Relaxed structures: ZnSnP2

In ZnSnP2, one Sn atom in 8 was replaced by Na, Zr or Hf. All runs used one cell of 32 atoms, in which the atoms and the lattice relaxed.

Na substituting for Sn in ZnSnP2 (I-42d), 1 in 8, relaxed in r2SCAN (VASP):
32
Lattice="5.5969 5.5964 0.0019 5.5969 -5.5965 0.0007 5.5942 -0.0014 -11.7983" pbc="T T T"
P 10.435 -3.658 -10.578
P 11.929 -1.942 -10.582
P 6.927 -1.32 -10.432
P 9.851 1.319 -10.429
Zn 11.19 2.797 -9.267
Sn 8.393 -0.005 -8.856
Na 14.049 0.034 -8.835
Zn 11.209 -2.785 -8.444
P 9.715 -1.466 -7.281
P 7.075 1.458 -7.281
P 12.05 2.047 -7.132
P 10.335 3.543 -7.128
Zn 8.299 -2.713 -5.816
Sn 5.691 -0.082 -5.816
Sn 11.097 0.077 -5.817
Zn 8.489 2.701 -5.814
P 4.079 1.4 -4.57
P 7.114 4.193 -4.572
P 7.187 -1.344 -4.243
P 9.601 1.335 -4.24
Zn 2.794 0.001 -3.192
Sn 5.594 -2.801 -2.957
Sn 5.596 2.798 -2.956
Zn 8.394 -0.007 -2.72
P 7.053 -4.389 -1.67
P 4.132 -1.211 -1.674
P 9.795 -1.284 -1.338
P 6.99 1.276 -1.343
Zn 5.682 -5.497 -0.097
Sn 8.311 -2.894 -0.092
Sn 2.872 -2.706 -0.098
Zn 5.494 -0.094 -0.102

Na substituting for Sn in ZnSnP2 (I-42d), 1 in 8, relaxed in PBEsol (VASP):
32
Lattice="5.5744 5.5786 0.0033 5.5767 -5.5809 -0.0053 5.5777 -0.0103 -11.7522" pbc="T T T"
P 10.403 -3.653 -10.549
P 11.892 -1.939 -10.55
P 6.877 -1.318 -10.384
P 9.823 1.301 -10.387
Zn 11.179 2.739 -9.215
Na 14.252 -0.265 -8.986
Sn 8.349 -0.004 -8.815
Zn 11.145 -2.788 -8.42
P 9.67 -1.468 -7.251
P 7.044 1.475 -7.244
P 11.994 2.074 -7.088
P 10.279 3.547 -7.078
Zn 8.26 -2.685 -5.792
Sn 5.662 -0.063 -5.775
Sn 11.046 0.088 -5.798
Zn 8.448 2.71 -5.784
P 4.041 1.418 -4.539
P 7.081 4.184 -4.546
P 7.166 -1.33 -4.216
P 9.54 1.338 -4.222
Zn 2.777 0.002 -3.181
Sn 5.562 -2.787 -2.945
Sn 5.568 2.797 -2.941
Zn 8.355 0.005 -2.7
P 7.013 -4.395 -1.671
P 4.114 -1.182 -1.663
P 9.758 -1.271 -1.339
P 6.949 1.276 -1.336
Zn 5.651 -5.48 -0.098
Sn 8.278 -2.896 -0.108
Sn 2.852 -2.682 -0.096
Zn 5.48 -0.093 -0.093

Zr substituting for Sn in ZnSnP2 (I-42d), 1 in 8, relaxed in r2SCAN (VASP):
{"group": "I-4", "cell": {"a": 7.996, "c": 22.665}, "sites": [["P", "8g", 0.0091, 0.2399, 0.8133], ["P", "8g", 0.0104, 0.7403, 0.5628], ["P", "8g", 0.0107, 0.7378, 0.0616], ["P", "8g", 0.0114, 0.2393, 0.3124], ["Sn", "2a", 0, 0, 0], ["Sn", "2b", 0, 0, 0.5], ["Sn", "2c", 0, 0.5, 0.25], ["Sn", "8g", 0.2485, 0.2513, 0.1248], ["Zn", "4e", 0, 0, 0.2494], ["Zn", "4f", 0, 0.5, 0.5013], ["Zn", "8g", 0.248, 0.7493, 0.1244], ["Zr", "2d", 0, 0.5, 0.75]]}

Zr substituting for Sn in ZnSnP2 (I-42d), 1 in 8, relaxed in PBEsol (VASP):
{"group": "I-4", "cell": {"a": 7.96, "c": 22.566}, "sites": [["P", "8g", 0.0102, 0.2395, 0.8129], ["P", "8g", 0.0119, 0.7366, 0.0617], ["P", "8g", 0.012, 0.739, 0.5629], ["P", "8g", 0.0127, 0.238, 0.3124], ["Sn", "2a", 0, 0, 0], ["Sn", "2b", 0, 0, 0.5], ["Sn", "2c", 0, 0.5, 0.25], ["Sn", "8g", 0.2488, 0.7488, 0.3752], ["Zn", "4e", 0, 0, 0.2494], ["Zn", "4f", 0, 0.5, 0.5013], ["Zn", "8g", 0.2478, 0.7497, 0.1247], ["Zr", "2d", 0, 0.5, 0.75]]}

Hf substituting for Sn in ZnSnP2 (I-42d), 1 in 8, relaxed in r2SCAN (VASP):
{"group": "I-4", "cell": {"a": 7.992, "c": 22.635}, "sites": [["Hf", "2d", 0, 0.5, 0.75], ["P", "8g", 0.0087, 0.2421, 0.8125], ["P", "8g", 0.0107, 0.7383, 0.062], ["P", "8g", 0.0107, 0.74, 0.5628], ["P", "8g", 0.0114, 0.2393, 0.3124], ["Sn", "2a", 0, 0, 0], ["Sn", "2b", 0, 0, 0.5], ["Sn", "2c", 0, 0.5, 0.25], ["Sn", "8g", 0.249, 0.7491, 0.3751], ["Zn", "4e", 0, 0, 0.2494], ["Zn", "4f", 0, 0.5, 0.5009], ["Zn", "8g", 0.2484, 0.7499, 0.1248]]}

Hf substituting for Sn in ZnSnP2 (I-42d), 1 in 8, relaxed in PBEsol (VASP):
{"group": "I-4", "cell": {"a": 7.958, "c": 22.539}, "sites": [["Hf", "2d", 0, 0.5, 0.75], ["P", "8g", 0.01, 0.2412, 0.8123], ["P", "8g", 0.0118, 0.7371, 0.062], ["P", "8g", 0.0122, 0.7386, 0.5628], ["P", "8g", 0.0127, 0.238, 0.3124], ["Sn", "2a", 0, 0, 0], ["Sn", "2b", 0, 0, 0.5], ["Sn", "2c", 0, 0.5, 0.25], ["Sn", "8g", 0.249, 0.7494, 0.375], ["Zn", "4e", 0, 0, 0.2494], ["Zn", "4f", 0, 0.5, 0.5008], ["Zn", "8g", 0.2482, 0.7503, 0.1249]]}
